Relaxed structures: Fe2P

In Fe2P, the spins of the Fe atoms were started parallel, alternating in sign from one plane of Fe to the next, or absent. The atoms, the lattice and the sizes of the moments relaxed in each state.

Fe2P (P-62m), spins ferromagnetic, relaxed in PBEsol (VASP):
{"group": "P-62m", "cell": {"a": 5.715, "c": 3.404}, "sites": [["Fe", "3f", 0, 0.2567, 0], ["Fe", "3g", 0, 0.5903, 0.5], ["P", "1b", 0, 0, 0.5], ["P", "2c", "1/3", "2/3", 0]]}

Fe2P (P-62m), no spin, relaxed in PBEsol (VASP):
{"group": "P-62m", "cell": {"a": 5.601, "c": 3.436}, "sites": [["Fe", "3f", 0, 0.2563, 0], ["Fe", "3g", 0, 0.6005, 0.5], ["P", "1b", 0, 0, 0.5], ["P", "2c", "1/3", "2/3", 0]]}
